Relaxed structures: Be4HfTi3Si4

One point defect at a time was put into Be4HfTi3Si4: Si vacancy (site 2 of 2); Ti vacancy (site 3 of 3); C interstitial. The perfect cell has 24 atoms. Its lattice was held, and the atoms relaxed.

Be4HfTi3Si4 (P2/m), relaxed in PBEsol (VASP):
{"group": "P2/m", "cell": {"a": 6.356, "b": 3.666, "c": 6.588, "beta": 90.0}, "sites": [["Be", "2m", 0.3327, 0, 0.759], ["Be", "2n", 0.1659, 0.5, 0.2453], ["Hf", "1h", 0.5, 0.5, 0.5], ["Si", "2m", 0.3309, 0, 0.2406], ["Si", "2n", 0.1641, 0.5, 0.7546], ["Ti", "1a", 0, 0, 0], ["Ti", "1c", 0, 0, 0.5], ["Ti", "1e", 0.5, 0.5, 0]]}

A neutral Si vacancy (site 2 of 2) in Be4HfTi3Si4 (P2/m), 24-atom cell, relaxed in PBEsol (VASP):
23
Lattice="0 -7.3315 0 6.3557 -3.6658 -0.0003 -0.0003 3.6658 6.5876" pbc="T T T"
Ti 0.022 -3.666 0.01
Be 4.089 -7.332 1.53
Si 5.339 -9.145 1.621
Be 1.151 -5.683 1.588
Si 5.339 -5.518 1.621
Si 2.057 -3.666 1.598
Be 4.241 -3.666 1.599
Be 1.151 -1.649 1.588
Hf 3.197 -5.437 3.295
Ti 0.023 -3.666 3.292
Ti 6.258 -3.666 3.319
Hf 3.197 -1.895 3.295
Be 2.109 0 4.913
Si 4.247 0 4.933
Be 5.3 -5.497 4.975
Si 1.051 -1.835 4.989
Be 5.3 -1.835 4.975
Si 1.051 1.835 4.989
Be 2.108 -3.666 5.088
Si 4.234 -3.666 5.084
Ti 3.215 -1.732 6.584
Ti 6.267 0 6.579
Ti 3.215 1.732 6.584

A neutral Ti vacancy (site 3 of 3) in Be4HfTi3Si4 (P2/m), 24-atom cell, relaxed in PBEsol (VASP):
{"group": "C2/m", "cell": {"a": 12.711, "b": 7.332, "c": 9.153, "beta": 133.97}, "sites": [["Be", "4i", 0.2007, 0, 0.7369], ["Be", "4i", 0.2209, 0.5, 0.7748], ["Be", "8j", 0.0335, 0.2519, 0.2348], ["Hf", "4i", 0.2459, 0, 0.4924], ["Si", "4i", 0.042, 0.5, 0.7472], ["Si", "4i", 0.052, 0, 0.7711], ["Si", "8j", 0.1991, 0.2502, 0.2309], ["Ti", "2b", 0, 0.5, 0], ["Ti", "4e", 0.25, 0.25, 0], ["Ti", "4h", 0, 0.248, 0.5]]}

A neutral C interstitial in Be4HfTi3Si4 (P2/m), 24-atom cell, relaxed in PBEsol (VASP):
25
Lattice="0 -7.3315 0 6.3557 -3.6658 -0.0003 -0.0003 3.6658 6.5876" pbc="T T T"
Ti 3.099 -5.425 0.006
Si 5.305 -5.425 1.381
Si 5.344 -9.091 1.52
Be 4.241 -7.287 1.489
Be 4.241 -3.564 1.489
Si 2.107 -7.277 1.637
Be 1.095 -5.425 1.611
Si 2.107 -3.574 1.637
Be 0.976 -1.76 1.993
Ti 6.289 -7.417 3.306
Hf 3.332 -5.425 3.279
C 5.921 -5.425 3.256
Ti 6.289 -3.434 3.306
Hf 3.324 -1.76 3.305
Be 2.133 -3.588 4.938
Si 1.066 -1.76 4.882
Be 2.133 0.069 4.938
Be 5.324 -5.425 4.956
Si 1.097 1.906 4.986
Si 4.253 -3.562 5.103
Be 5.343 -1.76 5.083
Si 4.253 0.042 5.103
Ti 3.145 -5.425 6.58
Ti 0.1 -3.568 6.573
Ti 0.1 0.049 6.573
